Trigonal In5AlP3As3 from first principles

The starting structure is that of InAs (F-43m), with 1/6 of the In replaced by Al and 1/2 of the As replaced by P in one ordered arrangement.

How was it computed?
VASP relaxed the cell in PBEsol, with PBE PAW potentials (Al, P, As, In_d), a 450 eV cutoff, Gaussian smearing of 0.02 eV. That geometry also served for the hybrid HSE06@PBE (GPAW). A copy was also relaxed with the machine-learned potential PET-OMAD-S.

Computing times, on virtual CPUs of a shared server
Method | k-points | One run
PBEsol (VASP) | 7×7×1 | not given
HSE06@PBE (GPAW) | 4×4×1 | 2 min on 4 CPUs
PET-OMAD-S | n/a | under 1 s on 1 CPU
One run is the wall time to compute the 12-atom cell from scratch, at fixed geometry with those k-points, plus any analysis of its bands, orbitals and charges, which differs between methods.

The formation energy's elemental references include orthorhombic P.

Where are the atoms?
The crystal is trigonal (P3m1). Its primitive cell in extended XYZ format, in Å:
12
Lattice="2.0914 3.6223 0 2.0914 -3.6223 0 0 0 -20.489" pbc="T T T"
Al 2.091 1.207 -5.937
P 0 0 -20.484
P 2.091 -1.207 -17.103
P 2.091 1.207 -13.721
As 0 0 -10.261
As 2.091 -1.207 -6.663
As 2.091 1.207 -3.487
In 2.091 -1.207 -19.649
In 2.091 1.207 -16.268
In 0 0 -12.888
In 2.091 -1.207 -9.305
In 0 0 -2.534

What is known of its stability?
At 0 K, PET-OMAD-S finds no imaginary vibration in a supercell of 48 atoms.

What does the calculation predict?
Property | Method and value
Band gap (eV) | PBEsol gives 0.30, HSE06@PBE gives 1.04
Formation energy (eV/atom) | PBEsol gives −0.227, PET-OMAD-S gives −0.230
Volume per atom (Å³) | PBEsol gives 25.87, PET-OMAD-S gives 25.90
Bulk modulus (GPa) | PBEsol gives 64, PET-OMAD-S gives 61

In PBEsol the gap is direct; the valence edge is mainly As p. The tight-binding model GFN1-xTB has no result, as it failed a test of convergence.